Relaxed structures: Ba2CdSe2F2

Shear strain was applied to Ba2CdSe2F2 between [100] and [001]. The strain is the decrease of the right angle between them, in hundredths of a radian. Indices refer to the conventional cell of the ordered crystal (P-4m2). Only the atoms relaxed in the strained cells.

Ba2CdSe2F2 (P-4m2), relaxed in HSE06 (VASP):
{"group": "P-4m2", "cell": {"a": 4.277, "c": 9.635}, "sites": [["Ba", "2g", 0, 0.5, 0.3395], ["Cd", "1a", 0, 0, 0], ["F", "1c", 0.5, 0.5, 0.5], ["F", "1d", 0, 0, 0.5], ["Se", "2g", 0, 0.5, 0.8288]]}

Ba2CdSe2F2 (P-4m2), relaxed in PBEsol (VASP):
{"group": "P-4m2", "cell": {"a": 4.245, "c": 9.413}, "sites": [["Ba", "2g", 0, 0.5, 0.3382], ["Cd", "1a", 0, 0, 0], ["F", "1c", 0.5, 0.5, 0.5], ["F", "1d", 0, 0, 0.5], ["Se", "2g", 0, 0.5, 0.827]]}

Ba2CdSe2F2 (P-4m2), relaxed in WC (Quantum ESPRESSO):
{"group": "P-4m2", "cell": {"a": 4.255, "c": 9.432}, "sites": [["Ba", "2g", 0, 0.5, 0.3372], ["Cd", "1a", 0, 0, 0], ["F", "1c", 0.5, 0.5, 0.5], ["F", "1d", 0, 0, 0.5], ["Se", "2g", 0, 0.5, 0.8277]]}

Ba2CdSe2F2 (P-4m2), +1.2% shear strain between [100] and [001], relaxed in HSE06 (VASP):
{"group": "Pm", "cell": {"a": 4.277, "b": 4.277, "c": 9.636, "beta": 90.69}, "sites": [["Ba", "1a", 0.4987, 0, 0.3395], ["Ba", "1b", 0.0019, 0.5, 0.6605], ["Cd", "1a", 0.0015, 0, 0], ["F", "1a", 0.0008, 0, 0.5], ["F", "1b", 0.4995, 0.5, 0.5], ["Se", "1a", 0.4987, 0, 0.8288], ["Se", "1b", 0.9988, 0.5, 0.1712]]}

Ba2CdSe2F2 (P-4m2), +1.2% shear strain between [100] and [001], relaxed in PBEsol (VASP):
{"group": "Pm", "cell": {"a": 4.245, "b": 4.245, "c": 9.413, "beta": 90.69}, "sites": [["Ba", "1a", 0.4987, 0, 0.3382], ["Ba", "1b", 0.0015, 0.5, 0.6618], ["Cd", "1a", 0.0021, 0, 0], ["F", "1a", 0.001, 0, 0.5], ["F", "1b", 0.4991, 0.5, 0.5], ["Se", "1a", 0.4992, 0, 0.827], ["Se", "1b", 0.9984, 0.5, 0.173]]}

Ba2CdSe2F2 (P-4m2), +1.2% shear strain between [100] and [001], relaxed in r2SCAN (VASP):
{"group": "Pm", "cell": {"a": 4.29, "b": 4.29, "c": 9.546, "beta": 90.69}, "sites": [["Ba", "1a", 0.4987, 0, 0.3391], ["Ba", "1b", 0.0017, 0.5, 0.6609], ["Cd", "1a", 0.0017, 0, 0], ["F", "1a", 0.001, 0, 0.5], ["F", "1b", 0.4992, 0.5, 0.5], ["Se", "1a", 0.4991, 0, 0.8282], ["Se", "1b", 0.9985, 0.5, 0.1718]]}

Ba2CdSe2F2 (P-4m2), +1.2% shear strain between [100] and [001], relaxed in WC (Quantum ESPRESSO):
{"group": "Pm", "cell": {"a": 4.255, "b": 4.255, "c": 9.432, "beta": 90.69}, "sites": [["Ba", "1a", 0.4988, 0, 0.3372], ["Ba", "1b", 0.0015, 0.5, 0.6628], ["Cd", "1a", 0.0021, 0, 0], ["F", "1a", 0.0011, 0, 0.5], ["F", "1b", 0.499, 0.5, 0.5], ["Se", "1a", 0.4992, 0, 0.8278], ["Se", "1b", 0.9984, 0.5, 0.1722]]}

Ba2CdSe2F2 (P-4m2), +2.4% shear strain between [100] and [001], relaxed in HSE06 (VASP):
{"group": "Pm", "cell": {"a": 4.277, "b": 4.277, "c": 9.636, "beta": 91.38}, "sites": [["Ba", "1a", 0.4974, 0, 0.3395], ["Ba", "1b", 0.0039, 0.5, 0.6605], ["Cd", "1a", 0.0029, 0, 0], ["F", "1a", 0.0017, 0, 0.5], ["F", "1b", 0.499, 0.5, 0.5], ["Se", "1a", 0.4974, 0, 0.8288], ["Se", "1b", 0.9977, 0.5, 0.1712]]}

Ba2CdSe2F2 (P-4m2), +2.4% shear strain between [100] and [001], relaxed in PBEsol (VASP):
{"group": "Pm", "cell": {"a": 4.245, "b": 4.245, "c": 9.413, "beta": 91.38}, "sites": [["Ba", "1a", 0.4975, 0, 0.3382], ["Ba", "1b", 0.003, 0.5, 0.6618], ["Cd", "1a", 0.0041, 0, 0], ["F", "1a", 0.0019, 0, 0.5], ["F", "1b", 0.4982, 0.5, 0.5], ["Se", "1a", 0.4984, 0, 0.8271], ["Se", "1b", 0.9969, 0.5, 0.1729]]}

Ba2CdSe2F2 (P-4m2), +2.4% shear strain between [100] and [001], relaxed in r2SCAN (VASP):
{"group": "Pm", "cell": {"a": 4.29, "b": 4.29, "c": 9.547, "beta": 91.38}, "sites": [["Ba", "1a", 0.4976, 0, 0.3391], ["Ba", "1b", 0.0034, 0.5, 0.6609], ["Cd", "1a", 0.0034, 0, 0], ["F", "1a", 0.002, 0, 0.5], ["F", "1b", 0.4985, 0.5, 0.5], ["Se", "1a", 0.4981, 0, 0.8283], ["Se", "1b", 0.9971, 0.5, 0.1717]]}

Ba2CdSe2F2 (P-4m2), +2.4% shear strain between [100] and [001], relaxed in WC (Quantum ESPRESSO):
{"group": "Pm", "cell": {"a": 4.256, "b": 4.255, "c": 9.433, "beta": 91.38}, "sites": [["Ba", "1a", 0.4975, 0, 0.3372], ["Ba", "1b", 0.003, 0.5, 0.6628], ["Cd", "1a", 0.0041, 0, 0], ["F", "1a", 0.0021, 0, 0.5], ["F", "1b", 0.4981, 0.5, 0.5], ["Se", "1a", 0.4984, 0, 0.8278], ["Se", "1b", 0.9968, 0.5, 0.1722]]}

Ba2CdSe2F2 (P-4m2), +3.6% shear strain between [100] and [001], relaxed in HSE06 (VASP):
{"group": "Pm", "cell": {"a": 4.278, "b": 4.277, "c": 9.637, "beta": 92.06}, "sites": [["Ba", "1a", 0.4961, 0, 0.3395], ["Ba", "1b", 0.0058, 0.5, 0.6604], ["Cd", "1a", 0.0043, 0, 0], ["F", "1a", 0.0026, 0, 0.5], ["F", "1b", 0.4985, 0.5, 0.5], ["Se", "1a", 0.4961, 0, 0.8289], ["Se", "1b", 0.9966, 0.5, 0.1711]]}

Ba2CdSe2F2 (P-4m2), +3.6% shear strain between [100] and [001], relaxed in PBEsol (VASP):
{"group": "Pm", "cell": {"a": 4.246, "b": 4.245, "c": 9.414, "beta": 92.06}, "sites": [["Ba", "1a", 0.4962, 0, 0.3383], ["Ba", "1b", 0.0045, 0.5, 0.6618], ["Cd", "1a", 0.0062, 0, 0], ["F", "1a", 0.0029, 0, 0.5], ["F", "1b", 0.4973, 0.5, 0.5], ["Se", "1a", 0.4976, 0, 0.8271], ["Se", "1b", 0.9953, 0.5, 0.1728]]}

Ba2CdSe2F2 (P-4m2), +3.6% shear strain between [100] and [001], relaxed in r2SCAN (VASP):
{"group": "Pm", "cell": {"a": 4.291, "b": 4.29, "c": 9.548, "beta": 92.06}, "sites": [["Ba", "1a", 0.4962, 0, 0.3391], ["Ba", "1b", 0.005, 0.5, 0.6609], ["Cd", "1a", 0.0053, 0, 0], ["F", "1a", 0.003, 0, 0.5], ["F", "1b", 0.4976, 0.5, 0.5], ["Se", "1a", 0.4972, 0, 0.8283], ["Se", "1b", 0.9956, 0.5, 0.1716]]}

Ba2CdSe2F2 (P-4m2), +3.6% shear strain between [100] and [001], relaxed in WC (Quantum ESPRESSO):
{"group": "Pm", "cell": {"a": 4.256, "b": 4.255, "c": 9.433, "beta": 92.06}, "sites": [["Ba", "1a", 0.4963, 0, 0.3373], ["Ba", "1b", 0.0045, 0.5, 0.6628], ["Cd", "1a", 0.0062, 0, 0], ["F", "1a", 0.0032, 0, 0.5], ["F", "1b", 0.4971, 0.5, 0.5], ["Se", "1a", 0.4976, 0, 0.8279], ["Se", "1b", 0.9952, 0.5, 0.172]]}
